Relaxed structures: ZnGeAs2

Biaxial strain was applied to ZnGeAs2 in the (110) plane. Positive strain is tensile. Indices refer to the conventional cell of the ordered crystal (I-42d). The atoms and the rest of the lattice relaxed, so that the only stress is the imposed one.

ZnGeAs2 (I-42d), relaxed in PBE+D3(BJ) (SIESTA):
{"group": "I-42d", "cell": {"a": 5.733, "c": 11.337}, "sites": [["As", "8d", 0.2489, 0.75, 0.625], ["Ge", "4a", 0, 0, 0], ["Zn", "4b", 0, 0, 0.5]]}

ZnGeAs2 (I-42d), -0.5% biaxial strain in the (110) plane, relaxed in PBEsol (VASP):
{"group": "Fdd2", "cell": {"a": 7.969, "b": 8.031, "c": 11.137}, "sites": [["As", "16b", 0.0007, 0.2505, 0.1253], ["Ge", "8a", 0, 0, 0.2498], ["Zn", "8a", 0, 0, 0.7496]]}

ZnGeAs2 (I-42d), -0.5% biaxial strain in the (110) plane, relaxed in PBE+D3(BJ) (SIESTA):
{"group": "Fdd2", "cell": {"a": 8.068, "b": 8.132, "c": 11.28}, "sites": [["As", "16b", 0.0007, 0.2505, 0.1253], ["Ge", "8a", 0, 0, 0.2498], ["Zn", "8a", 0, 0, 0.7496]]}

ZnGeAs2 (I-42d), -1% biaxial strain in the (110) plane, relaxed in PBEsol (VASP):
{"group": "Fdd2", "cell": {"a": 7.929, "b": 8.057, "c": 11.081}, "sites": [["As", "16b", 0.0009, 0.2496, 0.8744], ["Ge", "8a", 0, 0, 0.2504], ["Zn", "8a", 0, 0, 0.7508]]}

ZnGeAs2 (I-42d), -1% biaxial strain in the (110) plane, relaxed in PBE+D3(BJ) (SIESTA):
{"group": "Fdd2", "cell": {"a": 8.027, "b": 8.158, "c": 11.223}, "sites": [["As", "16b", 0.0008, 0.2503, 0.1257], ["Ge", "8a", 0, 0, 0.2495], ["Zn", "8a", 0, 0, 0.7491]]}

ZnGeAs2 (I-42d), -1.5% biaxial strain in the (110) plane, relaxed in PBEsol (VASP):
{"group": "Fdd2", "cell": {"a": 7.889, "b": 8.084, "c": 11.025}, "sites": [["As", "16b", 0.001, 0.2497, 0.874], ["Ge", "8a", 0, 0, 0.2507], ["Zn", "8a", 0, 0, 0.7513]]}

ZnGeAs2 (I-42d), -1.5% biaxial strain in the (110) plane, relaxed in r2SCAN (GPAW):
{"group": "Fdd2", "cell": {"a": 7.896, "b": 8.084, "c": 11.03}, "sites": [["As", "16b", 0.0003, 0.2504, 0.8741], ["Ge", "8a", 0, 0, 0.2507], ["Zn", "8a", 0, 0, 0.7511]]}

ZnGeAs2 (I-42d), -1.5% biaxial strain in the (110) plane, relaxed in PBE+D3(BJ) (SIESTA):
{"group": "Fdd2", "cell": {"a": 7.987, "b": 8.186, "c": 11.166}, "sites": [["As", "16b", 0.0009, 0.2502, 0.1261], ["Ge", "8a", 0, 0, 0.2493], ["Zn", "8a", 0, 0, 0.7486]]}

ZnGeAs2 (I-42d), -1.5% biaxial strain in the (110) plane, other dimensions held, relaxed in PBEsol (VASP):
{"group": "Fdd2", "cell": {"a": 7.889, "b": 8.009, "c": 11.025}, "sites": [["As", "16b", 0.001, 0.2495, 0.8744], ["Ge", "8a", 0, 0, 0.2504], ["Zn", "8a", 0, 0, 0.7508]]}

ZnGeAs2 (I-42d), -1.5% biaxial strain in the (110) plane, other dimensions held, relaxed in PBE+D3(BJ) (SIESTA):
{"group": "Fdd2", "cell": {"a": 7.987, "b": 8.108, "c": 11.166}, "sites": [["As", "16b", 0.0009, 0.2504, 0.1257], ["Ge", "8a", 0, 0, 0.2496], ["Zn", "8a", 0, 0, 0.749]]}
